Relaxed structures: BaY2MnO5

A uniaxial stress strained BaY2MnO5 along [100]. Positive strain is tensile. The atoms and the rest of the lattice relaxed, so that the only stress is the imposed one.

BaY2MnO5 (Immm), spin-polarized, unstable to distortion according to a learned potential, relaxed in PBEsol (GPAW):
{"group": "Immm", "cell": {"a": 3.755, "b": 5.738, "c": 11.417}, "sites": [["Ba", "2d", 0, 0.5, 0], ["Mn", "2b", 0, 0.5, 0.5], ["O", "2a", 0, 0, 0], ["O", "8l", 0, 0.2601, 0.35], ["Y", "4i", 0, 0, 0.2062]]}

BaY2MnO5 (Immm), -1.6% uniaxial strain along [100], spin-polarized, relaxed in PBEsol (GPAW):
{"group": "Immm", "cell": {"a": 3.697, "b": 5.749, "c": 11.482}, "sites": [["Ba", "2d", 0, 0.5, 0], ["Mn", "2b", 0, 0.5, 0.5], ["O", "2a", 0, 0, 0], ["O", "8l", 0, 0.2596, 0.3502], ["Y", "4i", 0, 0, 0.2062]]}

BaY2MnO5 (Immm), -0.8% uniaxial strain along [100], spin-polarized, relaxed in PBEsol (GPAW):
{"group": "Immm", "cell": {"a": 3.727, "b": 5.744, "c": 11.455}, "sites": [["Ba", "2d", 0, 0.5, 0], ["Mn", "2b", 0, 0.5, 0.5], ["O", "2a", 0, 0, 0], ["O", "8l", 0, 0.2598, 0.3501], ["Y", "4i", 0, 0, 0.2063]]}

BaY2MnO5 (Immm), +0.8% uniaxial strain along [100], spin-polarized, relaxed in PBEsol (GPAW):
{"group": "Immm", "cell": {"a": 3.787, "b": 5.736, "c": 11.386}, "sites": [["Ba", "2d", 0, 0.5, 0], ["Mn", "2b", 0, 0.5, 0.5], ["O", "2a", 0, 0, 0], ["O", "8l", 0, 0.2604, 0.35], ["Y", "4i", 0, 0, 0.2064]]}

BaY2MnO5 (Immm), +1.6% uniaxial strain along [100], spin-polarized, relaxed in PBEsol (GPAW):
{"group": "Immm", "cell": {"a": 3.817, "b": 5.732, "c": 11.35}, "sites": [["Ba", "2d", 0, 0.5, 0], ["Mn", "2b", 0, 0.5, 0.5], ["O", "2a", 0, 0, 0], ["O", "8l", 0, 0.2608, 0.35], ["Y", "4i", 0, 0, 0.2064]]}

BaY2MnO5 (Immm), +1.6% uniaxial strain along [100], other dimensions held, spin-polarized, relaxed in PBEsol (GPAW):
{"group": "Immm", "cell": {"a": 3.817, "b": 5.74, "c": 11.422}, "sites": [["Ba", "2d", 0, 0.5, 0], ["Mn", "2b", 0, 0.5, 0.5], ["O", "2a", 0, 0, 0], ["O", "8l", 0, 0.2608, 0.3497], ["Y", "4i", 0, 0, 0.2064]]}
